Relaxed structures: MgZr4InC2

In MgZr4InC2, every Mg atom was replaced by Al or Ag. Each began in the structure of MgZr4InC2, and the atoms and the lattice relaxed within its symmetry.

MgZr4InC2 (P-6m2), relaxed in LDA (VASP):
{"group": "P-6m2", "cell": {"a": 3.294, "c": 15.24}, "sites": [["C", "2i", "2/3", "1/3", 0.2566], ["In", "1d", "1/3", "2/3", 0.5], ["Mg", "1a", 0, 0, 0], ["Zr", "2g", 0, 0, 0.337], ["Zr", "2h", "1/3", "2/3", 0.1755]]}

MgZr4InC2 (P-6m2), relaxed in r2SCAN+rVV10 (VASP):
{"group": "P-6m2", "cell": {"a": 3.339, "c": 15.454}, "sites": [["C", "2i", "2/3", "1/3", 0.2566], ["In", "1d", "1/3", "2/3", 0.5], ["Mg", "1a", 0, 0, 0], ["Zr", "2g", 0, 0, 0.3367], ["Zr", "2h", "1/3", "2/3", 0.1756]]}

MgZr4InC2 (P-6m2), relaxed in OFR2 (VASP):
{"group": "P-6m2", "cell": {"a": 3.329, "c": 15.382}, "sites": [["C", "2i", "2/3", "1/3", 0.2565], ["In", "1d", "1/3", "2/3", 0.5], ["Mg", "1a", 0, 0, 0], ["Zr", "2g", 0, 0, 0.3369], ["Zr", "2h", "1/3", "2/3", 0.1752]]}

MgZr4InC2 (P-6m2), relaxed in HSEsol (our DFT code):
{"group": "P-6m2", "cell": {"a": 3.313, "c": 15.38}, "sites": [["C", "2i", "2/3", "1/3", 0.2573], ["In", "1d", "1/3", "2/3", 0.5], ["Mg", "1a", 0, 0, 0], ["Zr", "2g", 0, 0, 0.337], ["Zr", "2h", "1/3", "2/3", 0.177]]}

MgZr4InC2 (P-6m2), relaxed in AM05 (SIESTA):
{"group": "P-6m2", "cell": {"a": 3.315, "c": 15.422}, "sites": [["C", "2i", "2/3", "1/3", 0.2564], ["In", "1d", "1/3", "2/3", 0.5], ["Mg", "1a", 0, 0, 0], ["Zr", "2g", 0, 0, 0.3364], ["Zr", "2h", "1/3", "2/3", 0.1761]]}

AlZr4InC2 (P-6m2), relaxed in r2SCAN (our DFT code):
{"group": "P-6m2", "cell": {"a": 3.341, "c": 14.817}, "sites": [["Al", "1a", 0, 0, 0], ["C", "2i", "2/3", "1/3", 0.2457], ["In", "1d", "1/3", "2/3", 0.5], ["Zr", "2g", 0, 0, 0.3289], ["Zr", "2h", "1/3", "2/3", 0.1601]]}

AlZr4InC2 (P-6m2), relaxed in PBEsol (our DFT code):
{"group": "P-6m2", "cell": {"a": 3.31, "c": 14.725}, "sites": [["Al", "1a", 0, 0, 0], ["C", "2i", "2/3", "1/3", 0.2458], ["In", "1d", "1/3", "2/3", 0.5], ["Zr", "2g", 0, 0, 0.3291], ["Zr", "2h", "1/3", "2/3", 0.1606]]}

AlZr4InC2 (P-6m2), relaxed in LDA (VASP):
{"group": "P-6m2", "cell": {"a": 3.293, "c": 14.616}, "sites": [["Al", "1a", 0, 0, 0], ["C", "2i", "2/3", "1/3", 0.2461], ["In", "1d", "1/3", "2/3", 0.5], ["Zr", "2g", 0, 0, 0.3298], ["Zr", "2h", "1/3", "2/3", 0.1606]]}

AlZr4InC2 (P-6m2), relaxed in r2SCAN+rVV10 (VASP):
{"group": "P-6m2", "cell": {"a": 3.335, "c": 14.778}, "sites": [["Al", "1a", 0, 0, 0], ["C", "2i", "2/3", "1/3", 0.2458], ["In", "1d", "1/3", "2/3", 0.5], ["Zr", "2g", 0, 0, 0.3293], ["Zr", "2h", "1/3", "2/3", 0.1599]]}

AlZr4InC2 (P-6m2), relaxed in OFR2 (VASP):
{"group": "P-6m2", "cell": {"a": 3.326, "c": 14.721}, "sites": [["Al", "1a", 0, 0, 0], ["C", "2i", "2/3", "1/3", 0.2459], ["In", "1d", "1/3", "2/3", 0.5], ["Zr", "2g", 0, 0, 0.3296], ["Zr", "2h", "1/3", "2/3", 0.1598]]}

AlZr4InC2 (P-6m2), relaxed in HSEsol (our DFT code):
{"group": "P-6m2", "cell": {"a": 3.307, "c": 14.695}, "sites": [["Al", "1a", 0, 0, 0], ["C", "2i", "2/3", "1/3", 0.2461], ["In", "1d", "1/3", "2/3", 0.5], ["Zr", "2g", 0, 0, 0.3294], ["Zr", "2h", "1/3", "2/3", 0.1608]]}

AlZr4InC2 (P-6m2), relaxed in HSE06 (our DFT code):
{"group": "P-6m2", "cell": {"a": 3.328, "c": 14.79}, "sites": [["Al", "1a", 0, 0, 0], ["C", "2i", "2/3", "1/3", 0.2457], ["In", "1d", "1/3", "2/3", 0.5], ["Zr", "2g", 0, 0, 0.3287], ["Zr", "2h", "1/3", "2/3", 0.1606]]}

AgZr4InC2 (P-6m2), relaxed in PBEsol (our DFT code):
{"group": "P-6m2", "cell": {"a": 3.295, "c": 14.761}, "sites": [["Ag", "1a", 0, 0, 0], ["C", "2i", "2/3", "1/3", 0.2461], ["In", "1d", "1/3", "2/3", 0.5], ["Zr", "2g", 0, 0, 0.33], ["Zr", "2h", "1/3", "2/3", 0.1601]]}

AgZr4InC2 (P-6m2), relaxed in LDA (VASP):
{"group": "P-6m2", "cell": {"a": 3.277, "c": 14.597}, "sites": [["Ag", "1a", 0, 0, 0], ["C", "2i", "2/3", "1/3", 0.2455], ["In", "1d", "1/3", "2/3", 0.5], ["Zr", "2g", 0, 0, 0.3301], ["Zr", "2h", "1/3", "2/3", 0.1586]]}

AgZr4InC2 (P-6m2), relaxed in r2SCAN+rVV10 (VASP):
{"group": "P-6m2", "cell": {"a": 3.323, "c": 14.841}, "sites": [["Ag", "1a", 0, 0, 0], ["C", "2i", "2/3", "1/3", 0.2466], ["In", "1d", "1/3", "2/3", 0.5], ["Zr", "2g", 0, 0, 0.3304], ["Zr", "2h", "1/3", "2/3", 0.1602]]}

AgZr4InC2 (P-6m2), relaxed in OFR2 (VASP):
{"group": "P-6m2", "cell": {"a": 3.315, "c": 14.768}, "sites": [["Ag", "1a", 0, 0, 0], ["C", "2i", "2/3", "1/3", 0.2464], ["In", "1d", "1/3", "2/3", 0.5], ["Zr", "2g", 0, 0, 0.3306], ["Zr", "2h", "1/3", "2/3", 0.1596]]}

AgZr4InC2 (P-6m2), relaxed in HSEsol (our DFT code):
{"group": "P-6m2", "cell": {"a": 3.293, "c": 14.825}, "sites": [["Ag", "1a", 0, 0, 0], ["C", "2i", "2/3", "1/3", 0.248], ["In", "1d", "1/3", "2/3", 0.5], ["Zr", "2g", 0, 0, 0.3311], ["Zr", "2h", "1/3", "2/3", 0.1628]]}

AgZr4InC2 (P-6m2), relaxed in HSE06 (our DFT code):
{"group": "P-6m2", "cell": {"a": 3.317, "c": 14.985}, "sites": [["Ag", "1a", 0, 0, 0], ["C", "2i", "2/3", "1/3", 0.2487], ["In", "1d", "1/3", "2/3", 0.5], ["Zr", "2g", 0, 0, 0.3311], ["Zr", "2h", "1/3", "2/3", 0.1643]]}

AgZr4InC2 (P-6m2), relaxed in AM05 (SIESTA):
{"group": "P-6m2", "cell": {"a": 3.294, "c": 14.839}, "sites": [["Ag", "1a", 0, 0, 0], ["C", "2i", "2/3", "1/3", 0.2463], ["In", "1d", "1/3", "2/3", 0.5], ["Zr", "2g", 0, 0, 0.33], ["Zr", "2h", "1/3", "2/3", 0.1608]]}

AlZr4InC2 (P-6m2), held on the lattice of MgZr4InC2, relaxed in r2SCAN (our DFT code):
{"group": "P-6m2", "cell": {"a": 3.345, "c": 15.506}, "sites": [["Al", "1a", 0, 0, 0], ["C", "2i", "2/3", "1/3", 0.2454], ["In", "1d", "1/3", "2/3", 0.5], ["Zr", "2g", 0, 0, 0.3261], ["Zr", "2h", "1/3", "2/3", 0.1625]]}

AlZr4InC2 (P-6m2), held on the lattice of MgZr4InC2, relaxed in PBEsol (our DFT code):
{"group": "P-6m2", "cell": {"a": 3.314, "c": 15.373}, "sites": [["Al", "1a", 0, 0, 0], ["C", "2i", "2/3", "1/3", 0.2456], ["In", "1d", "1/3", "2/3", 0.5], ["Zr", "2g", 0, 0, 0.3267], ["Zr", "2h", "1/3", "2/3", 0.1629]]}

AlZr4InC2 (P-6m2), held on the lattice of MgZr4InC2, relaxed in LDA (VASP):
{"group": "P-6m2", "cell": {"a": 3.294, "c": 15.24}, "sites": [["Al", "1a", 0, 0, 0], ["C", "2i", "2/3", "1/3", 0.246], ["In", "1d", "1/3", "2/3", 0.5], ["Zr", "2g", 0, 0, 0.3276], ["Zr", "2h", "1/3", "2/3", 0.163]]}

AlZr4InC2 (P-6m2), held on the lattice of MgZr4InC2, relaxed in r2SCAN+rVV10 (VASP):
{"group": "P-6m2", "cell": {"a": 3.339, "c": 15.454}, "sites": [["Al", "1a", 0, 0, 0], ["C", "2i", "2/3", "1/3", 0.2455], ["In", "1d", "1/3", "2/3", 0.5], ["Zr", "2g", 0, 0, 0.3266], ["Zr", "2h", "1/3", "2/3", 0.1623]]}

AlZr4InC2 (P-6m2), held on the lattice of MgZr4InC2, relaxed in OFR2 (VASP):
{"group": "P-6m2", "cell": {"a": 3.329, "c": 15.382}, "sites": [["Al", "1a", 0, 0, 0], ["C", "2i", "2/3", "1/3", 0.2455], ["In", "1d", "1/3", "2/3", 0.5], ["Zr", "2g", 0, 0, 0.327], ["Zr", "2h", "1/3", "2/3", 0.1621]]}

AlZr4InC2 (P-6m2), held on the lattice of MgZr4InC2, relaxed in HSEsol (our DFT code):
{"group": "P-6m2", "cell": {"a": 3.313, "c": 15.381}, "sites": [["Al", "1a", 0, 0, 0], ["C", "2i", "2/3", "1/3", 0.2456], ["In", "1d", "1/3", "2/3", 0.5], ["Zr", "2g", 0, 0, 0.3263], ["Zr", "2h", "1/3", "2/3", 0.1631]]}

AlZr4InC2 (P-6m2), held on the lattice of MgZr4InC2, relaxed in HSE06 (our DFT code):
{"group": "P-6m2", "cell": {"a": 3.334, "c": 15.483}, "sites": [["Al", "1a", 0, 0, 0], ["C", "2i", "2/3", "1/3", 0.2451], ["In", "1d", "1/3", "2/3", 0.5], ["Zr", "2g", 0, 0, 0.3254], ["Zr", "2h", "1/3", "2/3", 0.1627]]}
